Computed properties of ScBiRu2O6 (C2/m)

The starting structure is that of BiFeO3 (R-3m), with half of the Bi replaced by Sc and Fe replaced by Ru in one ordered arrangement.

Structure relaxed by r2SCAN in the program VASP. Also run on that structure: RPA@r2SCAN (VASP). Relaxed separately: PBEsol (GPAW).

Computing times, on virtual CPUs of a shared AMD EPYC server
Method | k-points | One run
r2SCAN (VASP) | 8×8×4 | not given
r2SCAN (GPAW) | 8×8×4 | 9.2 min on 8 CPUs
PBEsol (GPAW) | 8×8×4 | 3.9 min on 8 CPUs
mBEEF (VASP) | 8×8×4 | not given
rSCAN (VASP) | 8×8×4 | not given
RPA@r2SCAN (VASP) | n/a | not given
PBEsol+DMFT (w2dynamics) | 10×10×4 | not given
One run is the wall time to compute the 10-atom cell from scratch, at fixed geometry with those k-points, plus any analysis of its bands, orbitals and charges, which differs between methods. The RPA's time for a cell covers about twenty starts of its program, on the primitive cell and several k-meshes, which count as one run. DMFT's k-points and times are for primitive cells, which can have fewer atoms, and one run covers its bands and all the iterations of its loop.

A machine-learned potential finds that this structure, once disturbed, distorts and gains at least 296 meV per atom. The RPA's numerical error is about 5 meV per atom in a crystal with a clear gap and 15 in one without, or at times three times that, so it doesn't resolve smaller differences. The density of states is a broadened average over interpolated bands, and can be 20% or more from the value at the Fermi level itself.

Method | Formation energy (eV/atom) | Volume per atom (Å³) | Density of states at E_F (states/eV per atom)
r2SCAN | −1.380 | 11.78 | 0.54
PBEsol | −1.283 | 11.52 | 0.53
RPA@r2SCAN | −1.278 | n/a | n/a

It has no band gap in r2SCAN, and the states at the Fermi level are mainly Ru d. The hybrid HSE06 in the program VASP has no result, as it failed a test of convergence. Dynamical mean-field theory (PBEsol+DMFT in w2dynamics; U = 4.8 eV and J = 0.62 eV on Ru d; a static U of 8 eV on O p) describes the paramagnet at 600 K. Such results depend on U and J, and some true Mott insulators stay metals. The paramagnet is a Fermi liquid. It has a mass enhancement of 1.5 and no large unscreened d moment.

At 0 K, the machine-learned potential MACE-MPA-0 finds it unstable, with imaginary vibration at the zone centre (down to 286i cm⁻¹).

The crystal is monoclinic (C2/m). Its primitive cell in extended XYZ format, in Å:
10
Lattice="2.5184 -3.0888 -0.1754 2.5184 3.0888 -0.1754 -0.5675 0 7.609" pbc="T T T"
O 2.881 1.86 5.363
O 2.881 -1.86 5.363
O 2.518 0 -0.175
O 1.588 -1.86 1.895
O 1.588 1.86 1.895
O 2.235 0 3.629
Sc -0.284 0 3.805
Ru 2.008 0 5.501
Ru 2.461 0 1.757
Bi 0 0 0